Relaxed structures: HfZrO4

Biaxial strain was applied to HfZrO4 in the (100) plane. Positive strain is tensile. Indices refer to the conventional cell of the ordered crystal (P21). The atoms and the rest of the lattice relaxed, so that the only stress is the imposed one.

HfZrO4 (P21), -1.6% biaxial strain in the (100) plane, relaxed in PBE (VASP):
{"group": "P2_1", "cell": {"a": 5.226, "b": 5.134, "c": 5.266, "beta": 99.68}, "sites": [["Hf", "2a", 0.2753, 0.4583, 0.4574], ["O", "2a", 0.0662, 0.169, 0.5912], ["O", "2a", 0.0719, 0.3364, 0.0935], ["O", "2a", 0.4502, 0.7416, 0.728], ["O", "2a", 0.4512, 0.7547, 0.2327], ["Zr", "2a", 0.2754, 0.04, 0.9576]]}

HfZrO4 (P21), -0.8% biaxial strain in the (100) plane, relaxed in PBE (VASP):
{"group": "P2_1", "cell": {"a": 5.196, "b": 5.176, "c": 5.309, "beta": 99.67}, "sites": [["Hf", "2a", 0.2755, 0.4574, 0.458], ["O", "2a", 0.0647, 0.1726, 0.595], ["O", "2a", 0.07, 0.3326, 0.0975], ["O", "2a", 0.4499, 0.7415, 0.7262], ["O", "2a", 0.4508, 0.7548, 0.231], ["Zr", "2a", 0.2758, 0.0411, 0.9583]]}

HfZrO4 (P21), +0.8% biaxial strain in the (100) plane, relaxed in PBE (VASP):
{"group": "P2_1", "cell": {"a": 5.135, "b": 5.26, "c": 5.394, "beta": 99.64}, "sites": [["Hf", "2a", 0.2758, 0.4551, 0.4595], ["O", "2a", 0.0636, 0.1748, 0.5986], ["O", "2a", 0.0685, 0.3302, 0.1015], ["O", "2a", 0.4494, 0.7404, 0.7222], ["O", "2a", 0.45, 0.7557, 0.2272], ["Zr", "2a", 0.2764, 0.0437, 0.9599]]}

HfZrO4 (P21), +1.6% biaxial strain in the (100) plane, relaxed in PBE (VASP):
{"group": "P2_1", "cell": {"a": 5.105, "b": 5.301, "c": 5.437, "beta": 99.66}, "sites": [["Hf", "2a", 0.2759, 0.4535, 0.4605], ["O", "2a", 0.0633, 0.1751, 0.5998], ["O", "2a", 0.068, 0.33, 0.1028], ["O", "2a", 0.4495, 0.7396, 0.7198], ["O", "2a", 0.4499, 0.7565, 0.2248], ["Zr", "2a", 0.2766, 0.0454, 0.9609]]}

HfZrO4 (P21), +1.6% biaxial strain in the (100) plane, other dimensions held, relaxed in PBE (VASP):
{"group": "P2_1", "cell": {"a": 5.167, "b": 5.301, "c": 5.437, "beta": 99.81}, "sites": [["Hf", "2a", 0.2748, 0.4533, 0.4604], ["O", "2a", 0.0618, 0.1774, 0.6016], ["O", "2a", 0.0665, 0.3276, 0.1047], ["O", "2a", 0.4523, 0.7401, 0.7184], ["O", "2a", 0.4526, 0.7558, 0.2234], ["Zr", "2a", 0.2755, 0.0457, 0.9608]]}
